W2SnS3Se3 (Cm)

This crystal was derived from W2MoS3Se3 (Cm; itself made from WS2 by substitution) by replacing Mo by Sn.

How was it computed?
The geometry is from r2SCAN+D3(BJ) (our DFT code, 500 eV cutoff) under symmetry constraints. Single-point runs followed with G0W0@r2SCAN (VASP).

Computing times, on virtual CPUs of a shared AMD EPYC server
Method | k-points | One run
r2SCAN+D3(BJ) (our DFT code) | 10×6×10 | 2.9 min on 2 CPUs
r2SCAN+D3(BJ) (VASP) | 10×6×10 | not given
r2SCAN (VASP) | 10×6×10 | not given
SCAN+rVV10 (VASP) | 10×6×10 | not given
DD-RSH-CAM+SOC (our DFT code) | 6×3×6 | 5 min on 12 CPUs
HSE06+D3(BJ) (our DFT code) | 10×6×10 | 84 s on 16 CPUs
G0W0@r2SCAN (VASP) | 4×2×4 | not given
evGW@r2SCAN (VASP) | 4×2×4 | not given
One run is the wall time to compute the 9-atom cell from scratch, at fixed geometry with those k-points, plus any analysis of its bands, orbitals and charges, which differs between methods. One run of DD-RSH-CAM+SOC (our DFT code) leaves out the run for its permittivity.

The G0W0@r2SCAN k-mesh misses a band edge, which was reached by a step of 0.42 eV along the r2SCAN+D3(BJ) bands. Spin-orbit coupling is left out of the properties listed below, though the crystal holds W. The formation energy's elemental references include the S8 molecule.

Where are the atoms?
The crystal is monoclinic (Cm). Its primitive cell in POSCAR format:
W2SnS3Se3
1.0
0 3.3491 0
-2.0495 0 6.3014
8.9819 -1.6746 -0.0806
S Se Sn W
3 3 1 2
Direct
0.1498 0.2375 0.2995
0.4615 0.254 0.9229
0.4036 0.761 0.8072
0.812 0.2781 0.624
0.7486 0.7311 0.4973
0.0899 0.741 0.1798
0.9982 0.0081 0.9964
0.6796 0.0024 0.3592
0.3255 0.0051 0.6511

What does the calculation predict?
Band gap (eV): r2SCAN+D3(BJ) gives 0.48, G0W0@r2SCAN gives 0.72
Formation energy (eV/atom): r2SCAN+D3(BJ) gives −0.474
Volume per atom (Å³): r2SCAN+D3(BJ) gives 21.00
Harmonic-mean hole mass (m_e): r2SCAN+D3(BJ) gives 0.81

In r2SCAN+D3(BJ) the gap is indirect; the conduction edge is mainly W d. evGW@r2SCAN tends to overestimate gaps. The self-consistent evGW@r2SCAN in the program VASP gives a band gap of 0.78 eV. rVV10 in our DFT code disagrees on the band gap, giving 0.14 eV. The machine-learned potential PET-OMAD-S+D3(BJ) disagrees on the volume per atom, giving 19.25 Å³.

What is known of its stability?
At 0 K, the machine-learned potential PET-OMAD-S+D3(BJ) finds no imaginary vibration in a supercell of 72 atoms.